Relaxed structures: ScCuSe2

Films of ScCuSe2 were cut with (001), (100) or (110) faces. Each has the bulk's composition, and bare surfaces. Indices refer to the conventional cell of the ordered crystal (C2/m). The in-plane lattice was held at the bulk's, and all atoms relaxed.

ScCuSe2 (C2/m), relaxed in HSE06:
{"group": "C2/m", "cell": {"a": 14.461, "b": 3.905, "c": 6.729, "beta": 117.54}, "sites": [["Cu", "4i", 0.0581, 0, 0.3893], ["Sc", "4i", 0.2428, 0.5, 0.7347], ["Se", "4i", 0.1298, 0.5, 0.2878], ["Se", "4i", 0.1321, 0, 0.8045]]}

ScCuSe2 (C2/m), relaxed in PBEsol:
{"group": "C2/m", "cell": {"a": 14.047, "b": 3.859, "c": 6.596, "beta": 117.29}, "sites": [["Cu", "4i", 0.0653, 0, 0.401], ["Sc", "4i", 0.2404, 0.5, 0.73], ["Se", "4i", 0.1245, 0.5, 0.2765], ["Se", "4i", 0.1277, 0, 0.8074]]}

The (001) surface of ScCuSe2 (C2/m), 11.7 Å film, relaxed in HSE06:
16
Lattice="3.9055 0 0 -1.9528 7.2299 0 0 0 22.4669" pbc="T T F"
Se 1.953 4.667 6.41
Se 1.953 1.057 6.967
Sc 0 3.007 7.06
Cu 1.953 6.849 7.514
Cu 1.953 4.519 8.85
Se 0 3.178 9.636
Sc 1.953 1.226 9.671
Se 1.953 6.654 10.048
Se 1.953 1.581 12.419
Se 0 5.056 12.83
Sc 1.953 7.009 12.796
Cu 1.953 3.715 13.617
Cu 1.953 1.386 14.953
Sc 0 5.227 15.407
Se 1.953 7.178 15.5
Se 1.953 3.567 16.057

The (001) surface of ScCuSe2 (C2/m), 11.7 Å film, relaxed in PBEsol:
16
Lattice="3.859 0 0 -1.9295 7.0235 0 0 0 22.4669" pbc="T T F"
Se 1.93 4.576 6.477
Se 1.93 0.954 6.979
Sc 0 2.9 7.127
Cu 1.93 6.692 7.669
Cu 1.93 4.316 8.861
Sc 1.93 1.164 9.665
Se 0 3.114 9.698
Se 1.93 6.39 10.091
Se 1.93 1.609 12.376
Se 0 4.885 12.769
Sc 1.93 6.835 12.802
Cu 1.93 3.683 13.606
Cu 1.93 1.307 14.797
Sc 0 5.099 15.34
Se 0 0.022 15.488
Se 1.93 3.424 15.99

The (001) surface of ScCuSe2 (C2/m), 11.7 Å film, relaxed in r2SCAN:
16
Lattice="3.899 0 0 -1.9495 7.1375 0 0 0 22.4669" pbc="T T F"
Se 1.95 4.641 6.41
Se 1.95 0.995 6.957
Sc 0 2.964 7.048
Cu 1.95 6.781 7.581
Cu 1.95 4.445 8.821
Se 0 3.175 9.625
Sc 1.95 1.209 9.661
Se 1.95 6.54 10.053
Se 1.95 1.589 12.414
Se 0 4.954 12.842
Sc 1.95 6.92 12.805
Cu 1.95 3.684 13.646
Cu 1.95 1.348 14.886
Sc 0 5.165 15.419
Se 1.95 7.134 15.51
Se 1.95 3.488 16.057

The (100) surface of ScCuSe2 (C2/m), 12.5 Å film, relaxed in HSE06:
16
Lattice="3.9055 0 0 0 6.7292 0 0 0 23.8539" pbc="T T F"
Cu 0 4.417 6.74
Se 1.953 5.675 7.095
Se 0 2.115 7.161
Sc 1.953 3.29 8.621
Sc 0 6.679 8.808
Se 0 4.389 10.229
Se 1.953 1.103 10.253
Cu 1.953 5.517 11.156
Cu 1.953 1.052 12.698
Se 0 2.18 13.625
Se 1.953 5.467 13.601
Sc 0 6.62 15.046
Sc 1.953 3.28 15.233
Se 0 4.455 16.693
Se 1.953 0.895 16.759
Cu 0 2.153 17.114

The (100) surface of ScCuSe2 (C2/m), 12.5 Å film, relaxed in PBEsol:
16
Lattice="3.859 0 0 0 6.5962 0 0 0 23.8539" pbc="T T F"
Cu 0 4.371 6.992
Se 1.93 5.636 7.149
Se 0 2.072 7.219
Sc 1.93 3.245 8.694
Sc 0 6.567 8.916
Se 0 4.275 10.345
Se 1.93 1.141 10.359
Cu 1.93 5.451 11.075
Cu 1.93 0.989 12.779
Se 0 2.165 13.509
Se 1.93 5.299 13.495
Sc 0 6.469 14.938
Sc 1.93 3.195 15.16
Se 0 4.368 16.635
Se 1.93 0.804 16.705
Cu 0 2.069 16.862

The (100) surface of ScCuSe2 (C2/m), 12.5 Å film, relaxed in r2SCAN:
16
Lattice="3.899 0 0 0 6.7173 0 0 0 23.8539" pbc="T T F"
Cu 0 4.438 6.883
Se 1.95 5.688 7.101
Se 0 2.137 7.187
Sc 1.95 3.3 8.669
Sc 0 6.691 8.842
Se 1.95 1.125 10.299
Se 0 4.403 10.295
Cu 1.95 5.546 11.122
Cu 1.95 1.012 12.731
Se 0 2.156 13.559
Se 1.95 5.434 13.554
Sc 0 6.585 15.012
Sc 1.95 3.259 15.185
Se 0 4.421 16.667
Se 1.95 0.871 16.752
Cu 0 2.12 16.971

The (110) surface of ScCuSe2 (C2/m), 11.1 Å film, relaxed in HSE06:
24
Lattice="6.7292 -0.0295 0 -3.314 6.7156 0 0 0 23.1427" pbc="T T F"
Se 2.065 5.414 6.302
Se 4.573 2.843 7.083
Sc -0.034 4.376 7.283
Cu 4.794 0.499 7.709
Cu 2.711 1.899 8.201
Se -1.179 6.33 8.444
Sc 3.269 4.772 8.571
Se 1.094 3.272 9.306
Se 5.574 0.125 10.112
Sc 0.049 5.472 10.77
Se 4.496 3.948 10.965
Cu 2.233 3.022 11.495
Cu 4.476 1.624 11.648
Se 2.212 0.698 12.177
Sc 3.346 5.89 12.372
Se 1.134 4.521 13.03
Se 5.614 1.374 13.836
Sc 0.125 6.59 14.572
Se -2.155 5.061 14.698
Cu 3.998 2.747 14.942
Cu 1.915 4.146 15.433
Sc 0.013 0.3 15.859
Se 2.135 1.803 16.06
Se 1.33 5.947 16.841

The (110) surface of ScCuSe2 (C2/m), 11.1 Å film, relaxed in PBEsol:
24
Lattice="6.5962 0 0 -3.2199 6.5334 0 0 0 23.1427" pbc="T T F"
Se 2.078 5.274 6.366
Se 4.499 2.678 7.172
Sc -0.024 4.219 7.295
Cu 4.537 0.338 7.894
Cu 2.628 1.882 8.27
Se -1.164 6.167 8.453
Sc 3.198 4.623 8.657
Se 0.998 3.121 9.364
Se 5.519 0.208 10.121
Sc 0.093 5.369 10.749
Se 4.477 3.812 11.004
Cu 2.237 3.038 11.421
Cu 4.359 1.52 11.722
Se 2.119 0.746 12.138
Sc 3.283 5.723 12.394
Se 1.077 4.35 13.022
Se 5.598 1.437 13.779
Sc 0.178 6.469 14.486
Se -2.055 4.925 14.69
Cu 3.968 2.676 14.872
Cu 2.06 4.22 15.249
Sc 0.024 0.339 15.848
Se 2.097 1.881 15.97
Se 1.298 5.818 16.777

The (110) surface of ScCuSe2 (C2/m), 11.1 Å film, relaxed in r2SCAN:
24
Lattice="6.7173 0.0006 0 -3.2785 6.6329 0 0 0 23.1427" pbc="T T F"
Se 2.085 5.377 6.314
Se 4.591 2.768 7.113
Sc -0.011 4.293 7.275
Cu 4.701 0.427 7.805
Cu 2.728 1.892 8.227
Se -1.156 6.262 8.424
Sc 3.286 4.723 8.581
Se 1.108 3.206 9.321
Se 5.568 0.18 10.116
Sc 0.078 5.423 10.763
Se 4.528 3.901 10.982
Cu 2.28 3.034 11.464
Cu 4.438 1.594 11.679
Se 2.19 0.728 12.161
Sc 3.361 5.839 12.38
Se 1.15 4.448 13.027
Se 5.61 1.422 13.822
Sc 0.153 6.538 14.562
Se -2.122 4.999 14.719
Cu 3.99 2.737 14.916
Cu 2.017 4.201 15.338
Sc 0.012 0.335 15.868
Se 2.127 1.861 16.029
Se 1.354 5.885 16.829
